Relaxed structures: InGaZnO4

In InGaZnO4, one Ga atom in 4 was replaced by Al or Sn. All runs used one cell of 28 atoms, in which the atoms and the lattice relaxed.

Al substituting for Ga in InGaZnO4 (R3m), 1 in 4, relaxed in PBE (VASP):
{"group": "R3m", "cell": {"a": 6.688, "c": 26.097}, "sites": [["Al", "3a", 0, 0, 0.2133], ["Ga", "9b", 0.001, 0.5005, 0.2128], ["In", "3a", 0, 0, 0.9964], ["In", "9b", 0.0011, 0.5006, 0.9965], ["O", "3a", 0, 0, 0.1391], ["O", "3a", 0, 0, 0.287], ["O", "3a", 0, 0, 0.7047], ["O", "3a", 0, 0, 0.8789], ["O", "9b", 0.0006, 0.5003, 0.7047], ["O", "9b", 0.0013, 0.5007, 0.2884], ["O", "9b", 0.0017, 0.5008, 0.1367], ["O", "9b", 0.011, 0.5055, 0.8793], ["Zn", "3a", 0, 0, 0.7812], ["Zn", "9b", 0.0032, 0.5016, 0.7813]]}

Sn substituting for Ga in InGaZnO4 (R3m), 1 in 4, relaxed in PBE (VASP):
{"group": "R3m", "cell": {"a": 6.815, "c": 26.378}, "sites": [["Ga", "9b", 0.1682, 0.3364, 0.5468], ["In", "3a", 0, 0, 0.997], ["In", "9b", 0.1684, 0.3368, 0.3318], ["O", "3a", 0, 0, 0.1331], ["O", "3a", 0, 0, 0.2909], ["O", "3a", 0, 0, 0.7054], ["O", "3a", 0, 0, 0.8788], ["O", "9b", 0.1667, 0.3335, 0.6225], ["O", "9b", 0.1669, 0.3339, 0.47], ["O", "9b", 0.167, 0.334, 0.0375], ["O", "9b", 0.1732, 0.3464, 0.212], ["Sn", "3a", 0, 0, 0.2124], ["Zn", "3a", 0, 0, 0.7818], ["Zn", "9b", 0.1709, 0.3419, 0.1129]]}
